Relaxed structures: Hg4SSe2Te

In Hg4SSe2Te, every Hg atom was replaced by Cd or Pb. Each began in the structure of Hg4SSe2Te, and the atoms and the lattice relaxed within its symmetry.

Hg4SSe2Te (R3m), relaxed in r2SCAN+SOC (our DFT code):
{"group": "R3m", "cell": {"a": 4.377, "c": 43.023}, "sites": [["Hg", "3a", 0, 0, 0.0051], ["Hg", "3a", 0, 0, 0.2458], ["Hg", "3a", 0, 0, 0.4961], ["Hg", "3a", 0, 0, 0.7537], ["S", "3a", 0, 0, 0.8132], ["Se", "3a", 0, 0, 0.0663], ["Se", "3a", 0, 0, 0.5585], ["Te", "3a", 0, 0, 0.3114]]}

Hg4SSe2Te (R3m), relaxed in rev-vdW-DF2 (CP2K):
{"group": "R3m", "cell": {"a": 4.445, "c": 43.724}, "sites": [["Hg", "3a", 0, 0, 0.0054], ["Hg", "3a", 0, 0, 0.2454], ["Hg", "3a", 0, 0, 0.4959], ["Hg", "3a", 0, 0, 0.7539], ["S", "3a", 0, 0, 0.8133], ["Se", "3a", 0, 0, 0.0666], ["Se", "3a", 0, 0, 0.5583], ["Te", "3a", 0, 0, 0.3113]]}

Cd4SSe2Te (R3m), relaxed in AM05 (VASP):
{"group": "R3m", "cell": {"a": 4.346, "c": 42.655}, "sites": [["Cd", "3a", 0, 0, 0.0049], ["Cd", "3a", 0, 0, 0.2456], ["Cd", "3a", 0, 0, 0.4963], ["Cd", "3a", 0, 0, 0.7536], ["S", "3a", 0, 0, 0.8131], ["Se", "3a", 0, 0, 0.0666], ["Se", "3a", 0, 0, 0.5585], ["Te", "3a", 0, 0, 0.3115]]}

Cd4SSe2Te (R3m), relaxed in r2SCAN+SOC (our DFT code):
{"group": "R3m", "cell": {"a": 4.364, "c": 42.823}, "sites": [["Cd", "3a", 0, 0, 0.0051], ["Cd", "3a", 0, 0, 0.2454], ["Cd", "3a", 0, 0, 0.4962], ["Cd", "3a", 0, 0, 0.7537], ["S", "3a", 0, 0, 0.8132], ["Se", "3a", 0, 0, 0.0668], ["Se", "3a", 0, 0, 0.5583], ["Te", "3a", 0, 0, 0.3114]]}

Cd4SSe2Te (R3m), relaxed in rev-vdW-DF2 (CP2K):
{"group": "R3m", "cell": {"a": 4.408, "c": 43.32}, "sites": [["Cd", "3a", 0, 0, 0.0052], ["Cd", "3a", 0, 0, 0.2452], ["Cd", "3a", 0, 0, 0.4961], ["Cd", "3a", 0, 0, 0.7538], ["S", "3a", 0, 0, 0.8132], ["Se", "3a", 0, 0, 0.0668], ["Se", "3a", 0, 0, 0.5583], ["Te", "3a", 0, 0, 0.3113]]}

Pb4SSe2Te (R3m), unstable to distortion according to a learned potential, relaxed in r2SCAN (our DFT code):
{"group": "R3m", "cell": {"a": 4.211, "c": 60.852}, "sites": [["Pb", "3a", 0, 0, 0.2454], ["Pb", "3a", 0, 0, 0.5003], ["Pb", "3a", 0, 0, 0.7516], ["Pb", "3a", 0, 0, 0.9949], ["S", "3a", 0, 0, 0.1884], ["Se", "3a", 0, 0, 0.4426], ["Se", "3a", 0, 0, 0.9364], ["Te", "3a", 0, 0, 0.6904]]}

Pb4SSe2Te (R3m), unstable to distortion according to a learned potential, relaxed in PBEsol (our DFT code):
{"group": "R3m", "cell": {"a": 4.219, "c": 57.922}, "sites": [["Pb", "3a", 0, 0, 0.2447], ["Pb", "3a", 0, 0, 0.5], ["Pb", "3a", 0, 0, 0.7512], ["Pb", "3a", 0, 0, 0.9941], ["S", "3a", 0, 0, 0.1889], ["Se", "3a", 0, 0, 0.4433], ["Se", "3a", 0, 0, 0.9369], ["Te", "3a", 0, 0, 0.6909]]}

Pb4SSe2Te (R3m), unstable to distortion according to a learned potential, relaxed in AM05 (VASP):
{"group": "R3m", "cell": {"a": 4.263, "c": 58.567}, "sites": [["Pb", "3a", 0, 0, 0.0054], ["Pb", "3a", 0, 0, 0.2484], ["Pb", "3a", 0, 0, 0.4997], ["Pb", "3a", 0, 0, 0.7549], ["S", "3a", 0, 0, 0.8116], ["Se", "3a", 0, 0, 0.0635], ["Se", "3a", 0, 0, 0.5571], ["Te", "3a", 0, 0, 0.3094]]}

Pb4SSe2Te (R3m), unstable to distortion according to a learned potential, relaxed in r2SCAN+SOC (our DFT code):
{"group": "R3m", "cell": {"a": 4.161, "c": 62.468}, "sites": [["Pb", "3a", 0, 0, 0.2457], ["Pb", "3a", 0, 0, 0.5003], ["Pb", "3a", 0, 0, 0.7516], ["Pb", "3a", 0, 0, 0.9952], ["S", "3a", 0, 0, 0.1882], ["Se", "3a", 0, 0, 0.4424], ["Se", "3a", 0, 0, 0.9365], ["Te", "3a", 0, 0, 0.6901]]}

Pb4SSe2Te (R3m), unstable to distortion according to a learned potential, relaxed in rev-vdW-DF2 (CP2K):
{"group": "R3m", "cell": {"a": 4.316, "c": 58.62}, "sites": [["Pb", "3a", 0, 0, 0.2446], ["Pb", "3a", 0, 0, 0.5002], ["Pb", "3a", 0, 0, 0.7515], ["Pb", "3a", 0, 0, 0.9941], ["S", "3a", 0, 0, 0.1889], ["Se", "3a", 0, 0, 0.4433], ["Se", "3a", 0, 0, 0.9366], ["Te", "3a", 0, 0, 0.6907]]}

Cd4SSe2Te (R3m), held on the lattice of Hg4SSe2Te, relaxed in r2SCAN (our DFT code):
{"group": "R3m", "cell": {"a": 4.395, "c": 43.141}, "sites": [["Cd", "3a", 0, 0, 0.005], ["Cd", "3a", 0, 0, 0.2454], ["Cd", "3a", 0, 0, 0.4963], ["Cd", "3a", 0, 0, 0.7536], ["S", "3a", 0, 0, 0.813], ["Se", "3a", 0, 0, 0.0667], ["Se", "3a", 0, 0, 0.5584], ["Te", "3a", 0, 0, 0.3115]]}

Cd4SSe2Te (R3m), held on the lattice of Hg4SSe2Te, relaxed in PBEsol (our DFT code):
{"group": "R3m", "cell": {"a": 4.354, "c": 42.809}, "sites": [["Cd", "3a", 0, 0, 0.2463], ["Cd", "3a", 0, 0, 0.5037], ["Cd", "3a", 0, 0, 0.7545], ["Cd", "3a", 0, 0, 0.995], ["S", "3a", 0, 0, 0.1869], ["Se", "3a", 0, 0, 0.4416], ["Se", "3a", 0, 0, 0.9334], ["Te", "3a", 0, 0, 0.6886]]}

Cd4SSe2Te (R3m), held on the lattice of Hg4SSe2Te, relaxed in AM05 (VASP):
{"group": "R3m", "cell": {"a": 4.381, "c": 43.016}, "sites": [["Cd", "3a", 0, 0, 0.0048], ["Cd", "3a", 0, 0, 0.2456], ["Cd", "3a", 0, 0, 0.4965], ["Cd", "3a", 0, 0, 0.7536], ["S", "3a", 0, 0, 0.813], ["Se", "3a", 0, 0, 0.0665], ["Se", "3a", 0, 0, 0.5585], ["Te", "3a", 0, 0, 0.3116]]}

Cd4SSe2Te (R3m), held on the lattice of Hg4SSe2Te, relaxed in r2SCAN+SOC (our DFT code):
{"group": "R3m", "cell": {"a": 4.377, "c": 43.023}, "sites": [["Cd", "3a", 0, 0, 0.0051], ["Cd", "3a", 0, 0, 0.2454], ["Cd", "3a", 0, 0, 0.4963], ["Cd", "3a", 0, 0, 0.7537], ["S", "3a", 0, 0, 0.8131], ["Se", "3a", 0, 0, 0.0667], ["Se", "3a", 0, 0, 0.5583], ["Te", "3a", 0, 0, 0.3114]]}

Cd4SSe2Te (R3m), held on the lattice of Hg4SSe2Te, relaxed in rev-vdW-DF2 (CP2K):
{"group": "R3m", "cell": {"a": 4.445, "c": 43.725}, "sites": [["Cd", "3a", 0, 0, 0.0052], ["Cd", "3a", 0, 0, 0.2453], ["Cd", "3a", 0, 0, 0.4962], ["Cd", "3a", 0, 0, 0.7537], ["S", "3a", 0, 0, 0.813], ["Se", "3a", 0, 0, 0.0667], ["Se", "3a", 0, 0, 0.5583], ["Te", "3a", 0, 0, 0.3115]]}
